Au4Mn2Li3 (C2/m)

This crystal was modelled from Au4Cu2Zn3 (C2/m) by replacing Zn by Li, then replacing Cu by Mn.

PBEsol: plane-wave DFT (our DFT code), gave the structure
HSE06: hybrid DFT (our DFT code), relaxed for itself
PET-OMat-S: machine-learned potential, relaxed for itself
r2SCAN: meta-GGA DFT (GPAW), at the PBEsol geometry

Computing times, on virtual CPUs of a shared AMD EPYC server
Method | k-points | One run
PBEsol (our DFT code) | 9×9×6 | 83 s on 2 CPUs
r2SCAN (GPAW) | 9×9×6 | not given
HSE06 (our DFT code) | 9×9×6 | 78 s on 16 CPUs
PET-OMat-S | n/a | under 1 s on 1 CPU
PBEsol+DMFT (w2dynamics) | 10×6×10 | not given
One run is the wall time to compute the 9-atom cell from scratch, at fixed geometry with those k-points, plus any analysis of its bands, orbitals and charges, which differs between methods. DMFT's k-points and times are for primitive cells, which can have fewer atoms, and one run covers its bands and all the iterations of its loop.

The formation energy's elemental references include antiferromagnetic fcc Mn. HSE06 tends to make a metal's bands too wide and its moments too large, so a GGA is often nearer to measurement. The density of states is a broadened average over interpolated bands, and can be 20% or more from the value at the Fermi level itself. Bulk Au4Mn2Li3 was computed with parallel spins. At its relaxed geometry under PBEsol, the lower of two antiparallel starts ends within 15 meV per magnetic atom, so the true order is left open.

Formation energy (eV/atom): PBEsol gives −0.187, HSE06 gives −0.382, PET-OMat-S gives −0.281
Spin moment per atom (μB): PBEsol gives 0.89, HSE06 gives 1.03, r2SCAN gives 0.94
Volume per atom (Å³): PBEsol gives 15.27, HSE06 gives 16.47, PET-OMat-S gives 16.10
Bulk modulus (GPa): PET-OMat-S gives 70
Density of states at E_F (states/eV per atom): PBEsol gives 0.43, HSE06 gives 0.29, r2SCAN gives 0.34

It has no band gap in PBEsol. It has none in HSE06 either. Dynamical mean-field theory (PBEsol+DMFT in w2dynamics; U = 6 eV and J = 0.76 eV on Mn d) describes the paramagnet at 600 K. Such results depend on U and J. The paramagnet is a metal whose carriers scatter strongly off the large moments of Mn, so no mass enhancement is given. It has unscreened d moments of up to 3.8 μB.

At 0 K, PET-OMat-S finds no imaginary vibration in a supercell of 72 atoms.

Monoclinic, C2/m (No. 12), with a = 12.162 Å, b = 4.054 Å, c = 5.925 Å, β = 109.8°
Mn 4i (0.6622, 0, 0.004)
Li 2a (0, 0, 0), 4i (0.1122, 0, 0.643)
Au 4i (0.2249, 0, 0.306), 4i (0.5501, 0, 0.320)